Relaxed structures: Zr3N2

Films of Zr3N2 were cut with (010) or (100) faces. Each has the bulk's composition, and bare surfaces. The in-plane lattice was held at the bulk's, and all atoms relaxed.

The (010) surface of Zr3N2 (Immm), 9.0 Å film, relaxed in r2SCAN:
20
Lattice="9.8986 0 0 0 3.2833 0 0 0 19.7456" pbc="T T F"
N 3.298 0 6.426
N 6.601 0 6.426
Zr 1.842 1.642 6.556
Zr 8.056 1.642 6.556
Zr 4.949 1.642 6.71
N 1.602 1.642 8.709
N 8.297 1.642 8.709
Zr 0 0 8.765
Zr 3.178 0 8.786
Zr 6.72 0 8.786
N 3.347 0 11.036
N 6.551 0 11.036
Zr 1.771 1.642 10.959
Zr 4.949 1.642 10.981
Zr 8.128 1.642 10.959
Zr 0 0 13.036
Zr 3.107 0 13.19
Zr 6.791 0 13.19
N 1.651 1.642 13.32
N 8.247 1.642 13.32

The (010) surface of Zr3N2 (Immm), 9.0 Å film, relaxed in PBEsol:
20
Lattice="9.7723 0 0 0 3.2564 0 0 0 19.7456" pbc="T T F"
N 3.261 0 6.438
N 6.511 0 6.438
Zr 1.812 1.628 6.572
Zr 7.96 1.628 6.572
Zr 4.886 1.628 6.693
N 1.59 1.628 8.72
N 8.183 1.628 8.72
Zr 0 0 8.753
Zr 3.139 0 8.788
Zr 6.633 0 8.788
N 3.297 0 11.026
N 6.476 0 11.026
Zr 1.747 1.628 10.958
Zr 4.886 1.628 10.993
Zr 8.026 1.628 10.958
Zr 0 0 13.053
Zr 3.074 0 13.173
Zr 6.699 0 13.173
N 1.625 1.628 13.307
N 8.147 1.628 13.307

The (010) surface of Zr3N2 (Immm), 9.0 Å film, relaxed in r2SCAN+SOC:
20
Lattice="9.9004 0 0 0 3.2823 0 0 0 19.7456" pbc="T T F"
N 3.299 0 6.426
N 6.602 0 6.426
Zr 1.843 1.641 6.555
Zr 8.058 1.641 6.555
Zr 4.95 1.641 6.709
N 1.602 1.641 8.709
N 8.298 1.641 8.709
Zr 0 0 8.765
Zr 3.179 0 8.786
Zr 6.721 0 8.786
N 3.348 0 11.037
N 6.553 0 11.037
Zr 1.771 1.641 10.959
Zr 4.95 1.641 10.981
Zr 8.129 1.641 10.959
Zr 0 0 13.036
Zr 3.107 0 13.19
Zr 6.793 0 13.19
N 1.652 1.641 13.32
N 8.249 1.641 13.32

The (100) surface of Zr3N2 (Immm), 9.8 Å film, relaxed in r2SCAN:
30
Lattice="9.8986 0 0 0 4.511 0 0 0 21.1396" pbc="T T F"
Zr 1.845 2.256 6.471
Zr 8.054 2.256 6.471
N 1.68 0 6.615
N 8.218 0 6.615
Zr 4.949 2.256 6.662
Zr 0 0 8.034
Zr 3.211 0 8.083
Zr 6.688 0 8.083
N 3.307 2.256 8.106
N 6.592 2.256 8.106
N 1.617 0 9.731
N 8.281 0 9.731
Zr 1.811 2.256 9.733
Zr 8.088 2.256 9.733
Zr 4.949 2.256 9.764
Zr 0 0 11.375
Zr 3.139 0 11.407
Zr 6.76 0 11.407
N 3.332 2.256 11.409
N 6.566 2.256 11.409
N 1.642 0 13.034
N 8.256 0 13.034
Zr 1.739 2.256 13.057
Zr 4.949 2.256 13.106
Zr 8.16 2.256 13.057
Zr 0 0 14.478
N 3.269 2.256 14.525
N 6.629 2.256 14.525
Zr 3.105 0 14.669
Zr 6.794 0 14.669

The (100) surface of Zr3N2 (Immm), 9.8 Å film, relaxed in PBEsol:
30
Lattice="9.7723 0 0 0 4.4971 0 0 0 21.1396" pbc="T T F"
Zr 1.801 2.249 6.535
Zr 7.971 2.249 6.535
N 1.652 0 6.62
N 8.12 0 6.62
Zr 4.886 2.249 6.712
Zr 0 0 8.065
Zr 3.157 0 8.103
Zr 6.615 0 8.103
N 3.279 2.249 8.135
N 6.493 2.249 8.135
N 1.598 0 9.742
N 8.174 0 9.742
Zr 1.783 2.249 9.738
Zr 7.989 2.249 9.738
Zr 4.886 2.249 9.772
Zr 0 0 11.368
Zr 3.103 0 11.402
Zr 6.669 0 11.402
N 3.288 2.249 11.398
N 6.485 2.249 11.398
N 1.607 0 13.004
N 8.165 0 13.004
Zr 1.729 2.249 13.037
Zr 8.043 2.249 13.037
Zr 4.886 2.249 13.075
Zr 0 0 14.428
N 3.234 2.249 14.52
N 6.538 2.249 14.52
Zr 3.085 0 14.604
Zr 6.687 0 14.604

The (100) surface of Zr3N2 (Immm), 9.8 Å film, relaxed in r2SCAN+SOC:
30
Lattice="9.9004 0 0 0 4.5105 0 0 0 21.1396" pbc="T T F"
Zr 1.845 2.255 6.471
Zr 8.056 2.255 6.471
N 1.68 0 6.614
N 8.22 0 6.614
Zr 4.95 2.255 6.663
Zr 0 0 8.033
Zr 3.211 0 8.082
Zr 6.689 0 8.082
N 3.307 2.255 8.106
N 6.593 2.255 8.106
N 1.617 0 9.731
N 8.283 0 9.731
Zr 1.811 2.255 9.733
Zr 8.089 2.255 9.733
Zr 4.95 2.255 9.765
Zr 0 0 11.375
Zr 3.139 0 11.407
Zr 6.761 0 11.407
N 3.333 2.255 11.409
N 6.568 2.255 11.409
N 1.643 0 13.033
N 8.258 0 13.033
Zr 1.739 2.255 13.057
Zr 4.95 2.255 13.106
Zr 8.161 2.255 13.057
Zr 0 0 14.477
N 3.27 2.255 14.526
N 6.63 2.255 14.526
Zr 3.106 0 14.669
Zr 6.795 0 14.669
